Trigonal GaNbS2Se2 from first principles

GaNbS2Se2 was modelled from ScNbS2Se2 (P3m1; itself made from MoSSe by substitution) by replacing Sc by Ga.

VASP relaxed the cell in PBE+D3(BJ), with PBE PAW potentials (S, Ga_d, Se, Nb_sv), a 450 eV cutoff, Gaussian smearing of 0.1 eV.

Computing times, on virtual CPUs of a shared server
Method | k-points | One run
PBE+D3(BJ) (VASP) | 14×14×4 | 2.5 min on 1 CPU
One run is the wall time to compute the 6-atom cell from scratch, at fixed geometry with those k-points, plus any analysis of its bands, orbitals and charges, which differs between methods.

A machine-learned potential finds that this structure, once disturbed, distorts and gains at least 151 meV per atom. The density of states is a broadened average over interpolated bands, and can be 20% or more from the value at the Fermi level itself. The formation energy's elemental references include the S8 molecule.

The crystal is trigonal (P3m1). Its primitive cell in JSON:
{"lattice_angstrom": [[3.3977, 0.0, 0.0], [-1.6988, 2.9425, 0.0], [0.0, 0.0, 11.7084]], "species": ["S", "S", "Ga", "Se", "Se", "Nb"], "fractional": [[0.3333, 0.6667, 0.387], [0.6667, 0.3333, 0.607], [0.0, 0.0, 0.2739], [0.6667, 0.3333, 0.8819], [0.3333, 0.6667, 0.1152], [0.0, 0.0, 0.7349]]}

Formation energy (eV/atom): PBE+D3(BJ) gives −0.578
Volume per atom (Å³): PBE+D3(BJ) gives 19.51
Density of states at E_F (states/eV per atom): PBE+D3(BJ) gives 0.79

It has no band gap in PBE+D3(BJ), and the states at the Fermi level are mainly Se p, Nb d and S p.